Relaxed structures: Pb8S3Se5

Biaxial strain was applied to Pb8S3Se5 in the (001) plane. Positive strain is tensile. The atoms and the rest of the lattice relaxed, so that the only stress is the imposed one.

Pb8S3Se5 (Pm), relaxed in rev-vdW-DF2 (Quantum ESPRESSO):
{"group": "Pm", "cell": {"a": 4.306, "b": 8.611, "c": 12.211, "beta": 90.01}, "sites": [["Pb", "1a", 0.2511, 0, 0.3753], ["Pb", "1a", 0.2572, 0, 0.8739], ["Pb", "1b", 0.2509, 0.5, 0.3796], ["Pb", "1b", 0.2562, 0.5, 0.8714], ["Pb", "2c", 0.7506, 0.2506, 0.1195], ["Pb", "2c", 0.7519, 0.2569, 0.6295], ["S", "1b", 0.248, 0.5, 0.6273], ["S", "2c", 0.7446, 0.2506, 0.8742], ["Se", "1a", 0.2481, 0, 0.6262], ["Se", "1a", 0.2484, 0, 0.124], ["Se", "1b", 0.2485, 0.5, 0.1244], ["Se", "2c", 0.7487, 0.2504, 0.3757]]}

Pb8S3Se5 (Pm), -1.6% biaxial strain in the (001) plane, relaxed in rev-vdW-DF2 (Quantum ESPRESSO):
{"group": "Pm", "cell": {"a": 4.237, "b": 8.472, "c": 12.256, "beta": 90.01}, "sites": [["Pb", "1a", 0.2504, 0, 0.374], ["Pb", "1a", 0.2505, 0, 0.8726], ["Pb", "1b", 0.2504, 0.5, 0.3763], ["Pb", "1b", 0.2504, 0.5, 0.8693], ["Pb", "2c", 0.7496, 0.2504, 0.1163], ["Pb", "2c", 0.7496, 0.2572, 0.6268], ["S", "1b", 0.2499, 0.5, 0.6302], ["S", "2c", 0.7499, 0.2505, 0.8764], ["Se", "1a", 0.2497, 0, 0.1265], ["Se", "1a", 0.2498, 0, 0.6282], ["Se", "1b", 0.2497, 0.5, 0.1274], ["Se", "2c", 0.7504, 0.2503, 0.3783]]}

Pb8S3Se5 (Pm), -0.8% biaxial strain in the (001) plane, relaxed in rev-vdW-DF2 (Quantum ESPRESSO):
{"group": "Pm", "cell": {"a": 4.271, "b": 8.541, "c": 12.228, "beta": 90.01}, "sites": [["Pb", "1a", 0.2507, 0, 0.3752], ["Pb", "1a", 0.2516, 0, 0.8738], ["Pb", "1b", 0.2506, 0.5, 0.3792], ["Pb", "1b", 0.2513, 0.5, 0.8713], ["Pb", "2c", 0.7497, 0.2506, 0.1192], ["Pb", "2c", 0.7499, 0.257, 0.6292], ["S", "1b", 0.2497, 0.5, 0.6278], ["S", "2c", 0.7492, 0.2505, 0.8743], ["Se", "1a", 0.2494, 0, 0.1243], ["Se", "1a", 0.2495, 0, 0.6263], ["Se", "1b", 0.2495, 0.5, 0.1249], ["Se", "2c", 0.7501, 0.2503, 0.3758]]}

Pb8S3Se5 (Pm), +0.8% biaxial strain in the (001) plane, relaxed in rev-vdW-DF2 (Quantum ESPRESSO):
{"group": "Pm", "cell": {"a": 4.34, "b": 8.678, "c": 12.195, "beta": 90.02}, "sites": [["Pb", "1a", 0.255, 0, 0.3754], ["Pb", "1a", 0.2729, 0, 0.874], ["Pb", "1b", 0.2541, 0.5, 0.3799], ["Pb", "1b", 0.2688, 0.5, 0.8715], ["Pb", "2c", 0.7529, 0.2507, 0.1197], ["Pb", "2c", 0.7585, 0.2568, 0.6294], ["S", "1b", 0.2413, 0.5, 0.6269], ["S", "2c", 0.7328, 0.2508, 0.8742], ["Se", "1a", 0.2419, 0, 0.6261], ["Se", "1a", 0.2437, 0, 0.1239], ["Se", "1b", 0.2443, 0.5, 0.1242], ["Se", "2c", 0.7449, 0.2504, 0.3757]]}

Pb8S3Se5 (Pm), +1.6% biaxial strain in the (001) plane, relaxed in rev-vdW-DF2 (Quantum ESPRESSO):
{"group": "Pm", "cell": {"a": 4.375, "b": 8.747, "c": 12.181, "beta": 90.01}, "sites": [["Pb", "1a", 0.2588, 0, 0.3754], ["Pb", "1a", 0.2824, 0, 0.8741], ["Pb", "1b", 0.2573, 0.5, 0.3799], ["Pb", "1b", 0.2775, 0.5, 0.8716], ["Pb", "2c", 0.7558, 0.2508, 0.1198], ["Pb", "2c", 0.7652, 0.2568, 0.6293], ["S", "1b", 0.2335, 0.5, 0.6266], ["S", "2c", 0.7265, 0.251, 0.8743], ["Se", "1a", 0.2347, 0, 0.6261], ["Se", "1a", 0.2391, 0, 0.1238], ["Se", "1b", 0.2402, 0.5, 0.1241], ["Se", "2c", 0.7408, 0.2504, 0.3757]]}

Pb8S3Se5 (Pm), +1.6% biaxial strain in the (001) plane, other dimensions held, relaxed in rev-vdW-DF2 (Quantum ESPRESSO):
{"group": "Pm", "cell": {"a": 4.375, "b": 8.747, "c": 12.21, "beta": 90.01}, "sites": [["Pb", "1a", 0.2583, 0, 0.3753], ["Pb", "1a", 0.2831, 0, 0.874], ["Pb", "1b", 0.2569, 0.5, 0.3795], ["Pb", "1b", 0.2774, 0.5, 0.8713], ["Pb", "2c", 0.7558, 0.2508, 0.12], ["Pb", "2c", 0.7644, 0.2568, 0.6296], ["S", "1b", 0.2346, 0.5, 0.627], ["S", "2c", 0.7261, 0.251, 0.8741], ["Se", "1a", 0.2356, 0, 0.6261], ["Se", "1a", 0.2393, 0, 0.1239], ["Se", "1b", 0.2403, 0.5, 0.1243], ["Se", "2c", 0.741, 0.2504, 0.3756]]}
